Computed properties of Cr5MoSi2 (P-4m2)

This crystal was modelled from Mo3Si (Pm-3n) by replacing 83.3% of the Mo by Cr in an ordered pattern.

The DFT code relaxed the cell in r2SCAN, with the DFT code's soft PAW datasets, plane waves to 500 eV, Gaussian smearing of 0.1 eV. A copy was also relaxed with the hybrid HSE06, PBEsol and the hybrid HSE12s+SOC.

Computing times, on virtual CPUs of a shared Intel Xeon server
Method | k-points | One run
r2SCAN | 7×7×7 | 2.5 min on 1 CPU
PBEsol | 7×7×7 | 87 s on 1 CPU
HSE06 | 6×6×6 | 3.1 min on 4 CPUs
HSE12s+SOC | 6×6×6 | 11 min on 16 CPUs
One run is the wall time to compute the 8-atom cell from scratch, at fixed geometry with those k-points, plus any analysis of its bands, orbitals and charges, which differs between methods.

The properties listed below are for a state with no moment on Cr. HSE06 tends to make a metal's bands too wide and its moments too large, so a GGA is often nearer to measurement. HSE12s+SOC tends to make a metal's bands too wide and its moments too large, so a GGA is often nearer to measurement. HSE12s is a refit of the screened hybrid HSE06, with more exact exchange of half the range. The density of states is a broadened average over interpolated bands, and can be 20% or more from the value at the Fermi level itself.

The crystal is tetragonal (P-4m2). Its primitive cell in extended XYZ format, in Å:
8
Lattice="4.5399 0 0 0 4.5399 0 0 0 4.603" pbc="T T T"
Si 0 0 4.547
Si 2.27 2.27 2.358
Cr 1.155 0 2.294
Cr 3.385 0 2.294
Cr 2.27 3.425 0.008
Cr 2.27 1.115 0.008
Cr 0 2.27 3.452
Mo 0 2.27 1.151

At 0 K, r2SCAN finds no imaginary vibration at the zone centre. Its r2SCAN energy of mixing from Mo3Si and Cr3Si in the Pm-3n structure is +43 meV/atom.

Property | r2SCAN | HSE06 | PBEsol | HSE12s+SOC
Formation energy (eV/atom) | −0.141 | 0.358 | −0.354 | n/a
Volume per atom (Å³) | 11.86 | 11.63 | 11.73 | 11.50
Bulk modulus (GPa) | n/a | n/a | 264 | n/a
Density of states within 0.4 eV of E_F (states/eV per atom) | 0.65 | 0.45 | 0.68 | 0.46
Shear modulus (GPa) | n/a | n/a | 156 | n/a
Debye temperature from elasticity (K) | n/a | n/a | 674 | n/a

It has no band gap in r2SCAN, and the states at the Fermi level are mainly Cr d. It has none in HSE06 or HSE12s+SOC either.